Computed properties of Cu4NCl (P-43m)

This crystal was derived from Cu4NF (P-43m; itself made from Ag2O by substitution) by replacing F by Cl.

Method
PBEsol: plane-wave DFT (VASP), gave the structure
PBE+U: plane-wave DFT (Quantum ESPRESSO; U = 6 eV on Cu 3d with atomic projectors), at the PBEsol geometry
SevenNet-l3i5: machine-learned potential, relaxed for itself

Computing times, on virtual CPUs of a shared server
Method | k-points | One run
PBEsol (VASP) | 6×6×6 | not given
PBE+U (Quantum ESPRESSO) | 6×6×6 | 1.7 min on 1 CPU
SevenNet-l3i5 | n/a | under 1 s on 1 CPU
One run is the wall time to compute the 6-atom cell from scratch, at fixed geometry with those k-points, plus any analysis of its bands, orbitals and charges, which differs between methods.

A machine-learned potential finds that this structure, once disturbed, distorts and gains at least 71 meV per atom.

Structure
The crystal is cubic (P-43m). Its primitive cell in extended XYZ format, in Å:
6
Lattice="4.5588 0 0 0 4.5588 0 0 0 4.5588" pbc="T T T"
N 0 0 0
Cl 2.279 2.279 2.279
Cu 1.037 1.037 3.522
Cu 3.522 1.037 1.037
Cu 1.037 3.522 1.037
Cu 3.522 3.522 3.522

Properties
Property | PBEsol | PBE+U | SevenNet-l3i5
Band gap (eV) | 0.87 | 1.18 | n/a
Formation energy (eV/atom) | 0.304 | n/a | 0.298
Volume per atom (Å³) | 15.79 | n/a | 16.38
Harmonic-mean electron mass (m_e) | 0.154 | 0.436 | n/a
Harmonic-mean hole mass (m_e) | n/a | 0.98 | n/a
Highest TO phonon at Γ (cm⁻¹) | 692 | n/a | 492

In PBEsol the gap is nearly direct; the valence edge is mainly Cu d; the conduction edge is mainly Cu p.

Stability
At 0 K, PBEsol finds it unstable against strain. In PBEsol it is unstable against its elements.